Ga4NP2Bi (R3m)

Ga4NP2Bi was derived from Ga4NP2As (R3m; itself made from GaAs by substitution) by replacing As by Bi.

How was it computed?
r2SCAN: meta-GGA DFT (our DFT code), gave the structure
PBEsol: plane-wave DFT (our DFT code), relaxed for itself
SevenNet-l3i5: machine-learned potential, relaxed for itself
rMS-RPBEl: meta-GGA DFT (VASP), relaxed for itself

Computing times, on virtual CPUs of a shared AMD EPYC server
Method | k-points | One run
r2SCAN (our DFT code) | 12×12×12 | 3.7 min on 1 CPU
PBEsol (our DFT code) | 12×12×12 | 2.3 min on 1 CPU
rMS-RPBEl (VASP) | 12×12×12 | not given
r2SCAN+SOC (our DFT code) | 12×12×12 | 2 min on 4 CPUs
HSE06 (our DFT code) | 11×11×11 | 77 s on 16 CPUs
SevenNet-l3i5 | n/a | under 1 s on 1 CPU
One run is the wall time to compute the 8-atom cell from scratch, at fixed geometry with those k-points, plus any analysis of its bands, orbitals and charges, which differs between methods.

The formation energy's elemental references include orthorhombic P. rMS-RPBEl is a regularised meta-GGA “made simple”, meant for molecules on metals. The density of states is a broadened average over interpolated bands, and can be 20% or more from the value at the Fermi level itself.

Where are the atoms?
data_Ga4NP2Bi
_symmetry_space_group_name_H-M 'R3m'
_symmetry_Int_Tables_number 160
_cell_length_a 3.824
_cell_length_b 3.824
_cell_length_c 38.718
_cell_angle_alpha 90
_cell_angle_beta 90
_cell_angle_gamma 120
loop_
_atom_site_label
_atom_site_fract_x
_atom_site_fract_y
_atom_site_fract_z
N1 0 0 0.6822
P1 0 0 0.9419
P2 0 0 0.1935
Ga1 0 0 0.0037
Ga2 0 0 0.2552
Ga3 0 0 0.5067
Ga4 0 0 0.7313
Bi1 0 0 0.4355

What is known of its stability?
At 0 K, r2SCAN finds no imaginary vibration at the zone centre, though SevenNet-l3i5 finds almost no stiffness against one strain.

What does the calculation predict?
Property | Method and value
Formation energy (eV/atom) | r2SCAN gives −0.094, PBEsol gives −0.042, SevenNet-l3i5 gives −0.088, rMS-RPBEl gives 0.013
Volume per atom (Å³) | r2SCAN gives 20.43, PBEsol gives 20.24, SevenNet-l3i5 gives 20.71, rMS-RPBEl gives 20.90
Density of states at E_F (states/eV per atom) | r2SCAN gives 0.16, PBEsol gives 0.24, rMS-RPBEl gives 0.19
Highest phonon at Γ (cm⁻¹) | r2SCAN gives 623, PBEsol gives 603, SevenNet-l3i5 gives 424

It has no band gap in r2SCAN. It has none in HSE06 either.